Relaxed structures: WMoSe2Te2

One point defect at a time was put into a sheet of WMoSe2Te2: W-on-Mo antisite; Te vacancy. The perfect cell has 36 atoms. Its lattice was held, and the atoms relaxed.

A sheet of WMoSe2Te2, relaxed in HSE06:
36
Lattice="5.8821 10.1899 0 -11.7641 0 0 0 0 16.6802" pbc="T T F"
Te -7.847 0 6.531
Te -1.964 0 6.531
Te -7.847 3.397 6.531
Te -1.964 3.397 6.531
Te -1.964 6.793 6.531
Te 3.918 6.793 6.531
Se -10.779 1.698 6.706
Se -4.896 1.698 6.706
Se -4.896 5.095 6.706
Se 0.986 5.095 6.706
Se -4.896 8.492 6.706
Se 0.986 8.492 6.706
W -9.858 0 8.344
W -3.976 0 8.344
Mo -6.811 1.698 8.344
Mo -0.929 1.698 8.344
W -3.976 3.397 8.344
W 1.906 3.397 8.344
Mo -6.811 5.095 8.344
Mo -0.929 5.095 8.344
W -3.976 6.793 8.344
W 1.906 6.793 8.344
Mo -6.811 8.492 8.344
Mo -0.929 8.492 8.344
Se -10.779 1.698 9.982
Se -4.896 1.698 9.982
Se -4.896 5.095 9.982
Se 0.986 5.095 9.982
Se -4.896 8.492 9.982
Se 0.986 8.492 9.982
Te -7.847 0 10.157
Te -1.964 0 10.157
Te -7.847 3.397 10.157
Te -1.964 3.397 10.157
Te -1.964 6.793 10.157
Te 3.918 6.793 10.157

A sheet of WMoSe2Te2, relaxed in PBEsol:
36
Lattice="5.8475 10.1366 0 -11.6951 0 0 0 0 16.6802" pbc="T T F"
Te -7.802 0 6.515
Te -1.954 0 6.515
Te -7.802 3.379 6.515
Te -1.954 3.379 6.515
Te -1.954 6.758 6.515
Te 3.894 6.758 6.515
Se -10.714 1.689 6.693
Se -4.867 1.689 6.693
Se -4.867 5.068 6.693
Se 0.981 5.068 6.693
Se -4.867 8.447 6.693
Se 0.981 8.447 6.693
W -9.801 0 8.344
W -3.953 0 8.344
Mo -6.771 1.689 8.344
Mo -0.923 1.689 8.344
W -3.953 3.379 8.344
W 1.895 3.379 8.344
Mo -6.771 5.068 8.344
Mo -0.923 5.068 8.344
W -3.953 6.758 8.344
W 1.895 6.758 8.344
Mo -6.771 8.447 8.344
Mo -0.923 8.447 8.344
Se -10.714 1.689 9.994
Se -4.867 1.689 9.994
Se -4.867 5.068 9.994
Se 0.981 5.068 9.994
Se -4.867 8.447 9.994
Se 0.981 8.447 9.994
Te -7.802 0 10.172
Te -1.954 0 10.172
Te -7.802 3.379 10.172
Te -1.954 3.379 10.172
Te -1.954 6.758 10.172
Te 3.894 6.758 10.172

A sheet of WMoSe2Te2, relaxed in r2SCAN:
36
Lattice="5.9504 10.3001 0 -11.9008 0 0 0 0 16.6802" pbc="T T F"
Te -7.942 0 6.528
Te -1.992 0 6.528
Te -7.942 3.433 6.528
Te -1.992 3.433 6.528
Te -1.992 6.867 6.528
Te 3.958 6.867 6.528
Se -10.9 1.717 6.706
Se -4.949 1.717 6.706
Se -4.949 5.15 6.706
Se 1.001 5.15 6.706
Se -4.949 8.583 6.706
Se 1.001 8.583 6.706
W -9.975 0 8.344
W -4.025 0 8.344
Mo -6.887 1.717 8.344
Mo -0.936 1.717 8.344
W -4.025 3.433 8.344
W 1.926 3.433 8.344
Mo -6.887 5.15 8.344
Mo -0.936 5.15 8.344
W -4.025 6.867 8.344
W 1.926 6.867 8.344
Mo -6.887 8.583 8.344
Mo -0.936 8.583 8.344
Se -10.9 1.717 9.981
Se -4.949 1.717 9.981
Se -4.949 5.15 9.981
Se 1.001 5.15 9.981
Se -4.949 8.583 9.981
Se 1.001 8.583 9.981
Te -7.942 0 10.159
Te -1.992 0 10.159
Te -7.942 3.433 10.159
Te -1.992 3.433 10.159
Te -1.992 6.867 10.159
Te 3.958 6.867 10.159

A neutral W-on-Mo antisite in a sheet of WMoSe2Te2, 36-atom cell, relaxed in HSE06:
36
Lattice="5.8821 10.1899 0 -11.7641 0 0 0 0 16.6802" pbc="T T F"
Te -1.966 0 6.53
Te -7.849 3.403 6.527
Te -1.966 3.397 6.53
Te -1.963 6.792 6.531
Te 3.919 6.794 6.531
Te -1.967 10.184 6.527
Se -10.781 1.698 6.705
Se -4.894 1.698 6.703
Se -4.895 5.098 6.705
Se 0.985 5.093 6.705
Se -4.897 8.493 6.705
Se 0.987 8.488 6.705
W -9.86 0.001 8.344
W -6.81 1.698 8.344
Mo -0.932 1.698 8.344
W -3.975 3.401 8.344
W 1.904 3.395 8.344
Mo -6.808 5.098 8.344
Mo -0.929 5.094 8.344
W -3.975 6.796 8.344
W 1.907 6.791 8.344
Mo -6.811 8.493 8.344
Mo -0.926 8.488 8.344
W 1.907 10.185 8.344
Se -10.781 1.698 9.982
Se -4.894 1.698 9.984
Se -4.895 5.098 9.983
Se 0.985 5.093 9.982
Se -4.897 8.493 9.982
Se 0.987 8.488 9.983
Te -1.966 0 10.157
Te -7.849 3.403 10.16
Te -1.966 3.397 10.157
Te -1.963 6.792 10.156
Te 3.919 6.794 10.156
Te -1.967 10.184 10.16

A neutral W-on-Mo antisite in a sheet of WMoSe2Te2, 36-atom cell, relaxed in PBEsol:
36
Lattice="5.8475 10.1366 0 -11.6951 0 0 0 0 16.6802" pbc="T T F"
Te -1.955 0 6.515
Te -7.804 3.384 6.512
Te -1.955 3.379 6.515
Te -1.953 6.757 6.515
Te 3.895 6.759 6.515
Te -1.956 10.131 6.512
Se -10.716 1.689 6.692
Se -4.864 1.689 6.691
Se -4.866 5.071 6.692
Se 0.981 5.067 6.692
Se -4.867 8.449 6.692
Se 0.982 8.445 6.692
W -9.802 0.001 8.344
W -6.769 1.689 8.344
Mo -0.925 1.689 8.344
W -3.953 3.383 8.344
W 1.893 3.378 8.344
Mo -6.768 5.071 8.344
Mo -0.923 5.067 8.344
W -3.952 6.76 8.344
W 1.895 6.756 8.344
Mo -6.77 8.448 8.344
Mo -0.92 8.445 8.344
W 1.895 10.133 8.344
Se -10.716 1.689 9.995
Se -4.864 1.689 9.997
Se -4.866 5.071 9.995
Se 0.981 5.067 9.995
Se -4.867 8.449 9.995
Se 0.982 8.445 9.995
Te -1.955 0 10.173
Te -7.804 3.384 10.175
Te -1.955 3.379 10.173
Te -1.953 6.757 10.172
Te 3.895 6.759 10.172
Te -1.956 10.131 10.175

A neutral W-on-Mo antisite in a sheet of WMoSe2Te2, 36-atom cell, relaxed in r2SCAN:
36
Lattice="5.9504 10.3001 0 -11.9008 0 0 0 0 16.6802" pbc="T T F"
Te -1.994 0 6.528
Te -7.943 3.436 6.528
Te -1.994 3.434 6.528
Te -1.99 6.866 6.528
Te 3.96 6.867 6.528
Te -1.992 10.297 6.528
Se -10.902 1.717 6.705
Se -4.951 1.717 6.705
Se 1.002 5.148 6.706
Se -4.948 5.154 6.705
Se -4.949 8.586 6.706
Se 1.003 8.58 6.705
W -9.978 0.003 8.344
W -6.884 1.717 8.344
Mo -0.939 1.717 8.344
W -4.027 3.437 8.344
W 1.923 3.43 8.344
Mo -0.936 5.149 8.344
Mo -6.883 5.153 8.344
W -4.023 6.87 8.344
W 1.927 6.864 8.344
Mo -6.887 8.584 8.344
Mo -0.932 8.58 8.344
W 1.924 10.296 8.344
Se -10.902 1.717 9.983
Se -4.951 1.717 9.983
Se 1.002 5.148 9.982
Se -4.948 5.154 9.983
Se -4.949 8.586 9.982
Se 1.003 8.58 9.983
Te -1.994 0 10.159
Te -7.943 3.436 10.159
Te -1.994 3.434 10.159
Te -1.99 6.866 10.159
Te 3.96 6.867 10.159
Te -1.992 10.297 10.159

A neutral Te vacancy in a sheet of WMoSe2Te2, 36-atom cell, relaxed in HSE06:
35
Lattice="5.8821 10.1899 0 -11.7641 0 0 0 0 16.6802" pbc="T T F"
Te -7.847 0 6.338
Te -7.821 3.377 6.535
Te -1.939 6.813 6.535
Te -1.96 0 6.559
Te -1.966 3.407 6.581
Te 3.916 6.783 6.581
Se -10.775 1.663 6.698
Se -4.935 1.716 6.709
Se -4.896 5.101 6.744
Se 0.986 5.089 6.744
Se -4.893 8.527 6.698
Se 0.947 8.474 6.709
W -9.711 0 8.26
W -4.013 0 8.331
Mo -6.893 1.56 8.274
W 1.933 3.353 8.341
W -3.949 6.837 8.341
Mo -1.011 8.63 8.274
Mo -0.913 1.69 8.371
W -3.994 3.395 8.377
Mo -6.807 5.071 8.382
Mo -0.925 5.119 8.382
W 1.888 6.795 8.377
Mo -6.795 8.5 8.371
Se -10.679 1.616 9.956
Se -4.998 1.64 9.959
Se -4.878 5.128 10
Se 1.004 5.062 10
Se -4.797 8.574 9.956
Se 0.884 8.55 9.959
Te -7.84 3.251 10.148
Te -1.958 6.939 10.148
Te -1.994 0 10.165
Te -1.965 3.404 10.186
Te 3.917 6.786 10.186

A neutral Te vacancy in a sheet of WMoSe2Te2, 36-atom cell, relaxed in PBEsol:
35
Lattice="5.8475 10.1366 0 -11.6951 0 0 0 0 16.6802" pbc="T T F"
Te -7.803 0 6.324
Te -1.949 0 6.545
Te -7.775 3.362 6.522
Te -1.928 6.775 6.522
Te -1.956 3.389 6.562
Te 3.892 6.747 6.562
Se -10.714 1.655 6.686
Se -4.902 1.709 6.698
Se -4.867 5.074 6.734
Se 0.981 5.062 6.734
Se 0.945 8.428 6.698
Se -4.866 8.482 6.686
W -9.659 0 8.262
W -3.991 0 8.331
Mo -6.85 1.555 8.277
W 1.921 3.333 8.341
W -3.926 6.804 8.341
Mo -1.003 8.582 8.277
Mo -0.909 1.686 8.372
W -3.966 3.375 8.378
Mo -6.771 5.048 8.384
Mo -0.924 5.088 8.384
W 1.882 6.762 8.378
Mo -6.756 8.45 8.372
Se -10.62 1.607 9.969
Se -4.965 1.635 9.971
Se 1.001 5.034 10.009
Se -4.847 5.103 10.009
Se -4.772 8.53 9.969
Se 0.883 8.502 9.971
Te -1.986 0 10.178
Te -7.792 3.238 10.162
Te -1.955 3.385 10.205
Te 3.893 6.751 10.205
Te -1.944 6.899 10.162

A neutral Te vacancy in a sheet of WMoSe2Te2, 36-atom cell, relaxed in r2SCAN:
35
Lattice="5.9504 10.3001 0 -11.9008 0 0 0 0 16.6802" pbc="T T F"
Te -7.944 0 6.33
Te -7.916 3.414 6.534
Te -1.966 6.886 6.534
Te -1.989 0 6.559
Te -1.994 3.445 6.58
Te 3.956 6.855 6.58
Se -10.897 1.683 6.696
Se -4.987 1.735 6.709
Se 1.002 5.142 6.745
Se -4.948 5.158 6.745
Se -4.947 8.617 6.696
Se 0.963 8.565 6.709
W -9.828 0 8.255
W -4.066 0 8.332
Mo -6.97 1.574 8.274
W 1.953 3.387 8.341
W -3.997 6.913 8.341
Mo -1.02 8.726 8.274
Mo -0.92 1.709 8.371
W -4.044 3.432 8.378
Mo -6.882 5.125 8.384
Mo -0.932 5.175 8.384
W 1.906 6.868 8.378
Mo -6.871 8.591 8.371
Se -10.797 1.631 9.955
Se -5.052 1.66 9.96
Se 1.021 5.115 10
Se -4.929 5.185 10
Se 0.898 8.64 9.96
Se -4.847 8.669 9.955
Te -2.023 0 10.167
Te -7.934 3.283 10.15
Te -1.993 3.44 10.189
Te 3.957 6.86 10.189
Te -1.983 7.017 10.15
